Relaxed structures: GaSb

Shear strain was applied to GaSb between [001] and [110]. The strain is the decrease of the right angle between them, in hundredths of a radian. Only the atoms relaxed in the strained cells.

GaSb (F-43m), relaxed in rev-vdW-DF2 (CP2K):
{"group": "F-43m", "cell": {"a": 6.225}, "sites": [["Ga", "4a", 0, 0, 0], ["Sb", "4c", 0.25, 0.25, 0.25]]}

GaSb (F-43m), +1.2% shear strain between [001] and [110], relaxed in r2SCAN (our DFT code):
{"group": "Cm", "cell": {"a": 7.467, "b": 4.336, "c": 4.336, "beta": 124.81}, "sites": [["Ga", "2a", 0, 0, 0.9989], ["Sb", "2a", 0.25, 0.5, 0.2511]]}

GaSb (F-43m), +1.2% shear strain between [001] and [110], relaxed in PBEsol (our DFT code):
{"group": "Cm", "cell": {"a": 7.443, "b": 4.322, "c": 4.322, "beta": 124.81}, "sites": [["Ga", "2a", 0.0001, 0, 0.9987], ["Sb", "2a", 0.2499, 0.5, 0.2513]]}

GaSb (F-43m), +1.2% shear strain between [001] and [110], relaxed in rev-vdW-DF2 (CP2K):
{"group": "Cm", "cell": {"a": 7.581, "b": 4.402, "c": 4.402, "beta": 124.81}, "sites": [["Ga", "2a", 0.4998, 0.5, 0.001], ["Sb", "2a", 0.2502, 0, 0.749]]}

GaSb (F-43m), +2.4% shear strain between [001] and [110], relaxed in r2SCAN (our DFT code):
{"group": "Cm", "cell": {"a": 7.425, "b": 4.336, "c": 4.336, "beta": 124.35}, "sites": [["Ga", "2a", 0.0001, 0, 0.9978], ["Sb", "2a", 0.2499, 0.5, 0.2522]]}

GaSb (F-43m), +2.4% shear strain between [001] and [110], relaxed in PBEsol (our DFT code):
{"group": "Cm", "cell": {"a": 7.401, "b": 4.322, "c": 4.322, "beta": 124.35}, "sites": [["Ga", "2a", 0.0001, 0, 0.9975], ["Sb", "2a", 0.2499, 0.5, 0.2525]]}

GaSb (F-43m), +2.4% shear strain between [001] and [110], relaxed in rev-vdW-DF2 (CP2K):
{"group": "Cm", "cell": {"a": 7.538, "b": 4.402, "c": 4.402, "beta": 124.35}, "sites": [["Ga", "2a", 0.4997, 0.5, 0.0022], ["Sb", "2a", 0.2503, 0, 0.7478]]}

GaSb (F-43m), +3.6% shear strain between [001] and [110], relaxed in r2SCAN (our DFT code):
{"group": "Cm", "cell": {"a": 7.383, "b": 4.336, "c": 4.337, "beta": 123.88}, "sites": [["Ga", "2a", 0.0001, 0, 0.9967], ["Sb", "2a", 0.2499, 0.5, 0.2533]]}

GaSb (F-43m), +3.6% shear strain between [001] and [110], relaxed in PBEsol (our DFT code):
{"group": "Cm", "cell": {"a": 7.358, "b": 4.322, "c": 4.322, "beta": 123.88}, "sites": [["Ga", "2a", 0.0002, 0, 0.9964], ["Sb", "2a", 0.2498, 0.5, 0.2536]]}

GaSb (F-43m), +3.6% shear strain between [001] and [110], relaxed in rev-vdW-DF2 (CP2K):
{"group": "Cm", "cell": {"a": 7.495, "b": 4.402, "c": 4.402, "beta": 123.88}, "sites": [["Ga", "2a", 0.4997, 0.5, 0.0033], ["Sb", "2a", 0.2503, 0, 0.7467]]}
